Relaxed structures: SrCo2Sb2

Films of SrCo2Sb2 were cut with (100) or (101) faces. Each has the bulk's composition, and bare surfaces. Indices refer to the conventional cell of the ordered crystal (I4/mmm). The in-plane lattice was held at the bulk's, and all atoms relaxed.

SrCo2Sb2 (I4/mmm), spin-polarized, relaxed in PBEsol:
{"group": "I4/mmm", "cell": {"a": 4.316, "c": 10.967}, "sites": [["Co", "4d", 0, 0.5, 0.25], ["Sb", "4e", 0, 0, 0.3604], ["Sr", "2a", 0, 0, 0]]}

The (100) surface of SrCo2Sb2 (I4/mmm), 8.6 Å film, spin-polarized, relaxed in r2SCAN:
20
Lattice="11.0198 0 0 0 4.3819 0 0 0 19.474" pbc="T T F"
Sb 1.725 2.191 5.772
Sb 9.295 2.191 5.772
Co 2.637 0 6.744
Co 8.383 0 6.744
Sr 5.51 2.191 6.697
Co 2.757 2.191 8.039
Co 8.263 2.191 8.039
Sr 0 0 8.286
Sb 3.913 0 8.977
Sb 7.106 0 8.977
Sb 1.596 2.191 10.497
Sb 9.423 2.191 10.497
Sr 5.51 2.191 11.188
Co 2.753 0 11.435
Co 8.267 0 11.435
Co 2.873 2.191 12.73
Co 8.147 2.191 12.73
Sr 0 0 12.777
Sb 3.785 0 13.702
Sb 7.235 0 13.702

The (100) surface of SrCo2Sb2 (I4/mmm), 8.6 Å film, spin-polarized, relaxed in PBEsol:
20
Lattice="10.9671 0 0 0 4.316 0 0 0 19.474" pbc="T T F"
Sb 1.684 2.158 6.02
Sb 9.283 2.158 6.02
Sr 5.484 2.158 6.7
Co 2.635 0 6.854
Co 8.332 0 6.854
Co 2.802 2.158 8.215
Co 8.165 2.158 8.215
Sr 0 0 8.339
Sb 3.832 0 8.979
Sb 7.135 0 8.979
Sb 1.652 2.158 10.495
Sb 9.315 2.158 10.495
Sr 5.484 2.158 11.136
Co 2.682 0 11.259
Co 8.285 0 11.259
Co 2.849 2.158 12.62
Co 8.118 2.158 12.62
Sr 0 0 12.774
Sb 3.8 0 13.454
Sb 7.168 0 13.454

The (101) surface of SrCo2Sb2 (I4/mmm), 12.0 Å film, spin-polarized, relaxed in r2SCAN:
15
Lattice="6.3213 -0.0183 0 -1.5068 4.1146 0 0 0 23.9274" pbc="T T F"
Sb 5.085 1.862 6.121
Co 3.574 3.642 7.079
Sr 1.618 0.593 7.661
Co 4.608 1.688 8.66
Sb 2.852 3.378 9.474
Sb 0.093 2.367 10.432
Co 4.697 4.053 11.029
Sr 2.987 1.094 11.964
Co -0.23 2.249 12.898
Sb 4.374 3.935 13.496
Sb 1.615 2.924 14.453
Co 1.365 0.5 15.267
Sr 4.356 1.595 16.267
Co 0.893 2.66 16.849
Sb 0.889 0.325 17.807

The (101) surface of SrCo2Sb2 (I4/mmm), 12.0 Å film, spin-polarized, relaxed in PBEsol:
15
Lattice="6.2756 0 0 -1.4842 4.0528 0 0 0 23.9274" pbc="T T F"
Sb 4.705 1.723 6.312
Co 3.448 3.561 7.225
Sr 1.527 0.559 7.693
Co 4.578 1.677 8.821
Sb 2.868 3.349 9.521
Sb 0.109 2.338 10.405
Co 4.676 4.01 11.078
Sr 2.968 1.087 11.964
Co -0.223 2.216 12.849
Sb 4.344 3.889 13.523
Sb 1.584 2.878 14.406
Co 1.358 0.497 15.106
Sr 4.409 1.615 16.234
Co 1.005 2.666 16.702
Sb 1.232 0.451 17.615
